Relaxed structures: Hf2ZrTi2N5

Biaxial strain was applied to Hf2ZrTi2N5 in the (010) plane. Positive strain is tensile. Indices refer to the conventional cell of the ordered crystal (Cm). On the tetragonal axes of the simpler crystal in which Ti and Hf aren't told apart, (010) is of the type {001}. The atoms and the rest of the lattice relaxed, so that the only stress is the imposed one.

Hf2ZrTi2N5 (Cm), -2.4% biaxial strain in the (010) plane, relaxed in PBE (VASP):
{"group": "Cm", "cell": {"a": 9.706, "b": 4.505, "c": 6.87, "beta": 134.92}, "sites": [["Hf", "2a", 0.3024, 0.5, 0.4036], ["Hf", "2a", 0.399, 0, 0.1988], ["N", "2a", 0.1022, 0, 0.7938], ["N", "2a", 0.1955, 0.5, 0.5986], ["N", "2a", 0.3063, 0, 0.412], ["N", "2a", 0.3985, 0.5, 0.2019], ["N", "2a", 0.4975, 0, 0.9935], ["Ti", "2a", 0.0981, 0.5, 0.7971], ["Ti", "2a", 0.2031, 0, 0.6033], ["Zr", "2a", 0.4974, 0.5, 0.9973]]}

Hf2ZrTi2N5 (Cm), -1.2% biaxial strain in the (010) plane, relaxed in PBE (VASP):
{"group": "Cm", "cell": {"a": 9.826, "b": 4.48, "c": 6.954, "beta": 134.92}, "sites": [["Hf", "2a", 0.3033, 0.5, 0.4045], ["Hf", "2a", 0.3989, 0, 0.1988], ["N", "2a", 0.1022, 0, 0.7946], ["N", "2a", 0.1953, 0.5, 0.5974], ["N", "2a", 0.3055, 0, 0.4101], ["N", "2a", 0.3985, 0.5, 0.2021], ["N", "2a", 0.4984, 0, 0.9956], ["Ti", "2a", 0.0973, 0.5, 0.7959], ["Ti", "2a", 0.2041, 0, 0.6044], ["Zr", "2a", 0.4965, 0.5, 0.9965]]}

Hf2ZrTi2N5 (Cm), +1.2% biaxial strain in the (010) plane, relaxed in PBE (VASP):
{"group": "Cm", "cell": {"a": 10.064, "b": 4.431, "c": 7.123, "beta": 134.92}, "sites": [["Hf", "2a", 0.3052, 0.5, 0.4065], ["Hf", "2a", 0.3988, 0, 0.1986], ["N", "2a", 0.0003, 0.5, 0.0002], ["N", "2a", 0.102, 0, 0.7959], ["N", "2a", 0.1953, 0.5, 0.5952], ["N", "2a", 0.3039, 0, 0.406], ["N", "2a", 0.3983, 0.5, 0.2025], ["Ti", "2a", 0.0952, 0.5, 0.7929], ["Ti", "2a", 0.2064, 0, 0.6076], ["Zr", "2a", 0.4947, 0.5, 0.9947]]}

Hf2ZrTi2N5 (Cm), +2.4% biaxial strain in the (010) plane, relaxed in PBE (VASP):
{"group": "Cm", "cell": {"a": 10.184, "b": 4.408, "c": 7.208, "beta": 134.92}, "sites": [["Hf", "2a", 0.306, 0.5, 0.4074], ["Hf", "2a", 0.3987, 0, 0.1984], ["N", "2a", 0.0013, 0.5, 0.0026], ["N", "2a", 0.1017, 0, 0.7964], ["N", "2a", 0.1955, 0.5, 0.5943], ["N", "2a", 0.3031, 0, 0.4039], ["N", "2a", 0.3981, 0.5, 0.2025], ["Ti", "2a", 0.0939, 0.5, 0.7913], ["Ti", "2a", 0.2079, 0, 0.6094], ["Zr", "2a", 0.4939, 0.5, 0.9938]]}

Hf2ZrTi2N5 (Cm), +2.4% biaxial strain in the (010) plane, other dimensions held, relaxed in PBE (VASP):
{"group": "Cm", "cell": {"a": 10.184, "b": 4.456, "c": 7.208, "beta": 134.92}, "sites": [["Hf", "2a", 0.306, 0.5, 0.4068], ["Hf", "2a", 0.3989, 0, 0.1985], ["N", "2a", 0.001, 0.5, 0.0023], ["N", "2a", 0.1015, 0, 0.7962], ["N", "2a", 0.1957, 0.5, 0.5945], ["N", "2a", 0.3034, 0, 0.404], ["N", "2a", 0.3981, 0.5, 0.2025], ["Ti", "2a", 0.0931, 0.5, 0.7915], ["Ti", "2a", 0.2083, 0, 0.6092], ["Zr", "2a", 0.494, 0.5, 0.9945]]}
